Relaxed structures: Co4Ni

Films of Co4Ni with (110) faces were cut to different thicknesses. Each has the bulk's composition, and bare surfaces. Indices refer to the conventional cell of the ordered crystal (I4/m). On the cubic axes of the simpler crystal in which Co and Ni aren't told apart, (110) is of the type {210}. The in-plane lattice was held at the bulk's, and all atoms relaxed.

Co4Ni (I4/m), spin-polarized, relaxed in PBEsol (VASP):
{"group": "I4/m", "cell": {"a": 5.46, "c": 3.475}, "sites": [["Co", "8h", 0.098, 0.7003, 0.5], ["Ni", "2a", 0, 0, 0]]}

The (110) surface of Co4Ni (I4/m), 3.9 Å film, spin-polarized, relaxed in PBEsol (VASP):
5
Lattice="3.4751 0 0 -1.7376 3.8608 0 0 0 16.0708" pbc="T T F"
Co 1.738 3.066 6.606
Co 0 1.563 7.294
Ni 1.738 0 8.035
Co 1.738 2.298 8.777
Co 0 0.795 9.464

The (110) surface of Co4Ni (I4/m), 7.7 Å film, spin-polarized, relaxed in PBEsol (VASP):
10
Lattice="3.4751 0 0 -1.7376 3.8608 0 0 0 19.9316" pbc="T T F"
Co 1.738 3.011 6.602
Co 0 1.536 7.281
Ni 1.738 0.009 8.005
Co 1.738 2.312 8.8
Co 0 0.771 9.571
Co 0 3.09 10.361
Co 1.738 1.549 11.132
Ni 1.738 3.852 11.927
Co 0 2.325 12.651
Co 1.738 0.85 13.329

The (110) surface of Co4Ni (I4/m), 11.6 Å film, spin-polarized, relaxed in PBEsol (VASP):
15
Lattice="3.4751 0 0 -1.7376 3.8608 0 0 0 23.7924" pbc="T T F"
Co 1.738 3.008 6.604
Co 0 1.538 7.282
Ni 1.738 0.009 8.003
Co 1.738 2.312 8.809
Co 0 0.774 9.576
Co 0 3.087 10.36
Co 1.738 1.534 11.123
Ni 0 0 11.896
Co 0 2.327 12.669
Co 1.738 0.774 13.433
Co 1.738 3.086 14.217
Co 0 1.549 14.984
Ni 0 3.852 15.79
Co 1.738 2.323 16.511
Co 0 0.853 17.188
